Relaxed structures: Mg2Zn2SSe3

Biaxial strain was applied to Mg2Zn2SSe3 in the (0001) plane. Positive strain is tensile. Indices refer to the conventional cell of the ordered crystal (P3m1). The atoms and the rest of the lattice relaxed, so that the only stress is the imposed one.

Mg2Zn2SSe3 (P3m1), relaxed in PBEsol (VASP):
{"group": "P3m1", "cell": {"a": 4.039, "c": 13.228}, "sites": [["Mg", "1a", 0, 0, 0.2524], ["Mg", "1c", "2/3", "1/3", 0.9856], ["S", "1a", 0, 0, 0.9294], ["Se", "1a", 0, 0, 0.4477], ["Se", "1c", "2/3", "1/3", 0.1799], ["Se", "1c", "2/3", "1/3", 0.6933], ["Zn", "1a", 0, 0, 0.7538], ["Zn", "1c", "2/3", "1/3", 0.508]]}

Mg2Zn2SSe3 (P3m1), -1% biaxial strain in the (0001) plane, relaxed in PBEsol (VASP):
{"group": "P3m1", "cell": {"a": 3.998, "c": 13.33}, "sites": [["Mg", "1a", 0, 0, 0.2535], ["Mg", "1c", "2/3", "1/3", 0.9865], ["S", "1a", 0, 0, 0.9282], ["Se", "1a", 0, 0, 0.4471], ["Se", "1c", "2/3", "1/3", 0.1791], ["Se", "1c", "2/3", "1/3", 0.6924], ["Zn", "1a", 0, 0, 0.7542], ["Zn", "1c", "2/3", "1/3", 0.509]]}

Mg2Zn2SSe3 (P3m1), -0.5% biaxial strain in the (0001) plane, relaxed in PBEsol (VASP):
{"group": "P3m1", "cell": {"a": 4.018, "c": 13.28}, "sites": [["Mg", "1a", 0, 0, 0.253], ["Mg", "1c", "2/3", "1/3", 0.9861], ["S", "1a", 0, 0, 0.9288], ["Se", "1a", 0, 0, 0.4474], ["Se", "1c", "2/3", "1/3", 0.1795], ["Se", "1c", "2/3", "1/3", 0.6928], ["Zn", "1a", 0, 0, 0.754], ["Zn", "1c", "2/3", "1/3", 0.5085]]}

Mg2Zn2SSe3 (P3m1), +0.5% biaxial strain in the (0001) plane, relaxed in PBEsol (VASP):
{"group": "P3m1", "cell": {"a": 4.059, "c": 13.177}, "sites": [["Mg", "1a", 0, 0, 0.2518], ["Mg", "1c", "2/3", "1/3", 0.9851], ["S", "1a", 0, 0, 0.93], ["Se", "1a", 0, 0, 0.448], ["Se", "1c", "2/3", "1/3", 0.1803], ["Se", "1c", "2/3", "1/3", 0.6937], ["Zn", "1a", 0, 0, 0.7536], ["Zn", "1c", "2/3", "1/3", 0.5075]]}

Mg2Zn2SSe3 (P3m1), +1% biaxial strain in the (0001) plane, relaxed in PBEsol (VASP):
{"group": "P3m1", "cell": {"a": 4.079, "c": 13.125}, "sites": [["Mg", "1a", 0, 0, 0.2512], ["Mg", "1c", "2/3", "1/3", 0.9846], ["S", "1a", 0, 0, 0.9306], ["Se", "1a", 0, 0, 0.4483], ["Se", "1c", "2/3", "1/3", 0.1807], ["Se", "1c", "2/3", "1/3", 0.6942], ["Zn", "1a", 0, 0, 0.7534], ["Zn", "1c", "2/3", "1/3", 0.5071]]}

Mg2Zn2SSe3 (P3m1), +1% biaxial strain in the (0001) plane, other dimensions held, relaxed in PBEsol (VASP):
{"group": "P3m1", "cell": {"a": 4.079, "c": 13.228}, "sites": [["Mg", "1a", 0, 0, 0.2516], ["Mg", "1c", "2/3", "1/3", 0.9849], ["S", "1a", 0, 0, 0.9299], ["Se", "1a", 0, 0, 0.4481], ["Se", "1c", "2/3", "1/3", 0.1804], ["Se", "1c", "2/3", "1/3", 0.6938], ["Zn", "1a", 0, 0, 0.7536], ["Zn", "1c", "2/3", "1/3", 0.5076]]}
